Relaxed structures: Fe2O3

Biaxial strain was applied to Fe2O3 in the (10-10) plane. Positive strain is tensile. The atoms and the rest of the lattice relaxed, so that the only stress is the imposed one.

Fe2O3 (R-3c), +0.5% biaxial strain in the (10-10) plane, spin-polarized, relaxed in PBEsol (VASP):
{"group": "C2/c", "cell": {"a": 8.085, "b": 4.735, "c": 5.16, "beta": 120.95}, "sites": [["Fe", "8f", 0.0977, 0.2501, 0.0361], ["O", "4e", 0, 0.0618, 0.25], ["O", "8f", 0.1559, 0.4073, 0.7449]]}

Fe2O3 (R-3c), +1% biaxial strain in the (10-10) plane, spin-polarized, relaxed in PBEsol (VASP):
{"group": "C2/c", "cell": {"a": 8.036, "b": 4.758, "c": 5.163, "beta": 120.52}, "sites": [["Fe", "8f", 0.0983, 0.2503, 0.0357], ["O", "4e", 0, 0.0604, 0.25], ["O", "8f", 0.1557, 0.4079, 0.7434]]}

Fe2O3 (R-3c), +1.5% biaxial strain in the (10-10) plane, spin-polarized, relaxed in PBEsol (VASP):
{"group": "C2/c", "cell": {"a": 7.993, "b": 4.782, "c": 5.17, "beta": 120.17}, "sites": [["Fe", "8f", 0.0985, 0.2504, 0.0354], ["O", "4e", 0, 0.0592, 0.25], ["O", "8f", 0.1555, 0.4084, 0.7425]]}

Fe2O3 (R-3c), +1.5% biaxial strain in the (10-10) plane, other dimensions held, spin-polarized, relaxed in PBEsol (VASP):
{"group": "C2/c", "cell": {"a": 8.16, "b": 4.782, "c": 5.233, "beta": 121.32}, "sites": [["Fe", "8f", 0.0969, 0.25, 0.0361], ["O", "4e", 0, 0.0613, 0.25], ["O", "8f", 0.1556, 0.4074, 0.7467]]}
